Crystal record: Cr4CN3 (Cmmm)

Cr4CN3 was derived from Ti4CN3 (Cmmm; itself made from TiN by substitution) by replacing Ti by Cr.

VASP relaxed the cell in PBE, with PBE PAW potentials (C, N, Cr_pv), a 520 eV cutoff, Gaussian smearing of 0.1 eV. A copy was also relaxed with the machine-learned potential PET-OMat-S.

Computing times, on virtual CPUs of a shared server
Method | k-points | One run
PBE (VASP) | 8×8×13 | 5.9 min on 2 CPUs
PET-OMat-S | n/a | under 1 s on 1 CPU
One run is the wall time to compute the 8-atom cell from scratch, at fixed geometry with those k-points, plus any analysis of its bands, orbitals and charges, which differs between methods.

The density of states is a broadened average over interpolated bands, and can be 20% or more from the value at the Fermi level itself. The formation energy's elemental references include diamond-cubic C. Bulk Cr4CN3 was computed with parallel spins. At its relaxed geometry under PBE, the lower of two antiparallel starts ends about 90 meV per magnetic atom lower, so the moment, gap and stability given are not the ground state's.

data_Cr4CN3
_symmetry_space_group_name_H-M 'Cmmm'
_symmetry_Int_Tables_number 65
_cell_length_a 5.834
_cell_length_b 8.235
_cell_length_c 2.901
_cell_angle_alpha 90
_cell_angle_beta 90
_cell_angle_gamma 90
loop_
_atom_site_label
_atom_site_fract_x
_atom_site_fract_y
_atom_site_fract_z
C1 0 0 0
N1 0 0.5 0
N2 0.25 0.25 0.5
Cr1 0 0.2498 0
Cr2 0.2371 0 0.5

Property | PBE | PET-OMat-S
Formation energy (eV/atom) | −0.240 | −0.277
Spin moment per atom (μB) | 0.94 | n/a
Volume per atom (Å³) | 8.71 | 8.85
Bulk modulus (GPa) | n/a | 229
Density of states at E_F (states/eV per atom) | 0.83 | n/a

It has no band gap in PBE, and the states at the Fermi level are mainly Cr d. In Quantum ESPRESSO, PBE gives a spin moment per atom of 1.04 μB.

At 0 K, PET-OMat-S finds no imaginary vibration in a supercell of 64 atoms.